Relaxed structures: KH2PO3S

Biaxial strain was applied to KH2PO3S in the (100) plane. Positive strain is tensile. The atoms and the rest of the lattice relaxed, so that the only stress is the imposed one.

KH2PO3S (Cm), relaxed in PBE (CP2K):
{"group": "Cm", "cell": {"a": 6.663, "b": 6.385, "c": 6.065, "beta": 109.37}, "sites": [["H", "4b", 0.4796, 0.3081, 0.8109], ["K", "2a", 0.1586, 0, 0.3847], ["O", "2a", 0.3905, 0.5, 0.899], ["O", "4b", 0.0418, 0.3053, 0.7299], ["P", "2a", 0.1556, 0.5, 0.8906], ["S", "2a", 0.1183, 0.5, 0.2021]]}

KH2PO3S (Cm), +1% biaxial strain in the (100) plane, relaxed in PBEsol (VASP):
{"group": "Cm", "cell": {"a": 6.431, "b": 6.317, "c": 5.966, "beta": 109.39}, "sites": [["H", "4b", 0.4786, 0.3178, 0.8113], ["K", "2a", 0.1609, 0, 0.3864], ["O", "2a", 0.398, 0.5, 0.8991], ["O", "4b", 0.04, 0.3042, 0.7287], ["P", "2a", 0.1529, 0.5, 0.8882], ["S", "2a", 0.1167, 0.5, 0.2043]]}

KH2PO3S (Cm), +1% biaxial strain in the (100) plane, relaxed in PBE (CP2K):
{"group": "Cm", "cell": {"a": 6.61, "b": 6.45, "c": 6.127, "beta": 109.54}, "sites": [["H", "4b", 0.48, 0.3067, 0.8118], ["K", "2a", 0.1601, 0, 0.3817], ["O", "2a", 0.392, 0.5, 0.8988], ["O", "4b", 0.0395, 0.3075, 0.7314], ["P", "2a", 0.1552, 0.5, 0.8909], ["S", "2a", 0.1194, 0.5, 0.2002]]}

KH2PO3S (Cm), +2% biaxial strain in the (100) plane, relaxed in PBEsol (VASP):
{"group": "Cm", "cell": {"a": 6.376, "b": 6.38, "c": 6.025, "beta": 109.47}, "sites": [["H", "4b", 0.479, 0.3165, 0.8121], ["K", "2a", 0.1631, 0, 0.3831], ["O", "2a", 0.3994, 0.5, 0.8985], ["O", "4b", 0.0376, 0.3063, 0.7305], ["P", "2a", 0.1524, 0.5, 0.8885], ["S", "2a", 0.1177, 0.5, 0.2026]]}

KH2PO3S (Cm), +2% biaxial strain in the (100) plane, relaxed in PBE (CP2K):
{"group": "Cm", "cell": {"a": 6.558, "b": 6.514, "c": 6.188, "beta": 109.68}, "sites": [["H", "4b", 0.4803, 0.3053, 0.8127], ["K", "2a", 0.1625, 0, 0.3782], ["O", "2a", 0.3933, 0.5, 0.8986], ["O", "4b", 0.037, 0.3098, 0.733], ["P", "2a", 0.1548, 0.5, 0.8912], ["S", "2a", 0.1205, 0.5, 0.1986]]}

KH2PO3S (Cm), +3% biaxial strain in the (100) plane, relaxed in PBEsol (VASP):
{"group": "Cm", "cell": {"a": 6.328, "b": 6.442, "c": 6.085, "beta": 109.64}, "sites": [["H", "4b", 0.479, 0.3151, 0.8129], ["K", "2a", 0.1663, 0, 0.3792], ["O", "2a", 0.4004, 0.5, 0.8977], ["O", "4b", 0.0348, 0.3085, 0.7324], ["P", "2a", 0.1519, 0.5, 0.889], ["S", "2a", 0.1196, 0.5, 0.2015]]}

KH2PO3S (Cm), +3% biaxial strain in the (100) plane, relaxed in PBE (CP2K):
{"group": "Cm", "cell": {"a": 6.512, "b": 6.577, "c": 6.249, "beta": 109.9}, "sites": [["H", "4b", 0.4803, 0.3038, 0.8136], ["K", "2a", 0.1659, 0, 0.374], ["O", "2a", 0.3943, 0.5, 0.8983], ["O", "4b", 0.0342, 0.3119, 0.7347], ["P", "2a", 0.1543, 0.5, 0.8917], ["S", "2a", 0.1223, 0.5, 0.1974]]}

KH2PO3S (Cm), +3% biaxial strain in the (100) plane, other dimensions held, relaxed in PBEsol (VASP):
{"group": "Cm", "cell": {"a": 6.512, "b": 6.442, "c": 6.084, "beta": 109.88}, "sites": [["H", "4b", 0.4766, 0.3123, 0.8124], ["K", "2a", 0.1673, 0, 0.3784], ["O", "2a", 0.3927, 0.5, 0.8927], ["O", "4b", 0.036, 0.308, 0.734], ["P", "2a", 0.1532, 0.5, 0.8895], ["S", "2a", 0.1274, 0.5, 0.2046]]}

KH2PO3S (Cm), +3% biaxial strain in the (100) plane, other dimensions held, relaxed in PBE (CP2K):
{"group": "Cm", "cell": {"a": 6.683, "b": 6.577, "c": 6.249, "beta": 109.92}, "sites": [["H", "4b", 0.479, 0.301, 0.8135], ["K", "2a", 0.1649, 0, 0.3745], ["O", "2a", 0.3877, 0.5, 0.8943], ["O", "4b", 0.0363, 0.3114, 0.7358], ["P", "2a", 0.1554, 0.5, 0.8918], ["S", "2a", 0.127, 0.5, 0.1989]]}
